Relaxed structures: Ti2NbAl3

In Ti2NbAl3, one Al atom in 18 (11-fold site) was replaced by Ge, In or Sn. All runs used one cell of 36 atoms, in which the atoms and the lattice relaxed.

Ge substituting for Al (11-fold site) in Ti2NbAl3 (P-3m1), 1 in 18, relaxed in PBEsol (GPAW):
{"group": "P31m", "cell": {"a": 7.808, "c": 10.949}, "sites": [["Al", "1a", 0, 0, 0.4525], ["Al", "2b", "1/3", "2/3", 0.4421], ["Al", "2b", "1/3", "2/3", 0.9425], ["Al", "3c", 0, 0.3348, 0.2219], ["Al", "3c", 0, 0.3354, 0.7204], ["Al", "3c", 0, 0.6591, 0.8325], ["Al", "3c", 0, 0.6694, 0.333], ["Ge", "1a", 0, 0, 0.9539], ["Nb", "3c", 0, 0.6665, 0.0824], ["Nb", "3c", 0, 0.6673, 0.584], ["Ti", "1a", 0, 0, 0.1893], ["Ti", "1a", 0, 0, 0.6983], ["Ti", "2b", "1/3", "2/3", 0.1828], ["Ti", "2b", "1/3", "2/3", 0.6817], ["Ti", "3c", 0, 0.3295, 0.9815], ["Ti", "3c", 0, 0.334, 0.4802]]}

In substituting for Al (11-fold site) in Ti2NbAl3 (P-3m1), 1 in 18, relaxed in PBEsol (GPAW):
{"group": "P31m", "cell": {"a": 7.829, "c": 11.011}, "sites": [["Al", "1a", 0, 0, 0.5582], ["Al", "2b", "1/3", "2/3", 0.0542], ["Al", "2b", "1/3", "2/3", 0.554], ["Al", "3c", 0, 0.3351, 0.6664], ["Al", "3c", 0, 0.3412, 0.1678], ["Al", "3c", 0, 0.6667, 0.7776], ["Al", "3c", 0, 0.6677, 0.279], ["In", "1a", 0, 0, 0.0619], ["Nb", "3c", 0, 0.3335, 0.4168], ["Nb", "3c", 0, 0.3344, 0.9153], ["Ti", "1a", 0, 0, 0.3233], ["Ti", "1a", 0, 0, 0.8106], ["Ti", "2b", "1/3", "2/3", 0.3136], ["Ti", "2b", "1/3", "2/3", 0.8147], ["Ti", "3c", 0, 0.6586, 0.0161], ["Ti", "3c", 0, 0.6676, 0.5188]]}

Sn substituting for Al (11-fold site) in Ti2NbAl3 (P-3m1), 1 in 18, relaxed in PBEsol (GPAW):
{"group": "P31m", "cell": {"a": 7.837, "c": 10.999}, "sites": [["Al", "1a", 0, 0, 0.4435], ["Al", "2b", "1/3", "2/3", 0.4443], ["Al", "2b", "1/3", "2/3", 0.944], ["Al", "3c", 0, 0.3327, 0.7213], ["Al", "3c", 0, 0.3339, 0.2238], ["Al", "3c", 0, 0.6542, 0.8316], ["Al", "3c", 0, 0.6657, 0.3335], ["Nb", "3c", 0, 0.666, 0.0838], ["Nb", "3c", 0, 0.6668, 0.5836], ["Sn", "1a", 0, 0, 0.9409], ["Ti", "1a", 0, 0, 0.1902], ["Ti", "1a", 0, 0, 0.68], ["Ti", "2b", "1/3", "2/3", 0.1837], ["Ti", "2b", "1/3", "2/3", 0.6843], ["Ti", "3c", 0, 0.3328, 0.4815], ["Ti", "3c", 0, 0.3419, 0.9853]]}
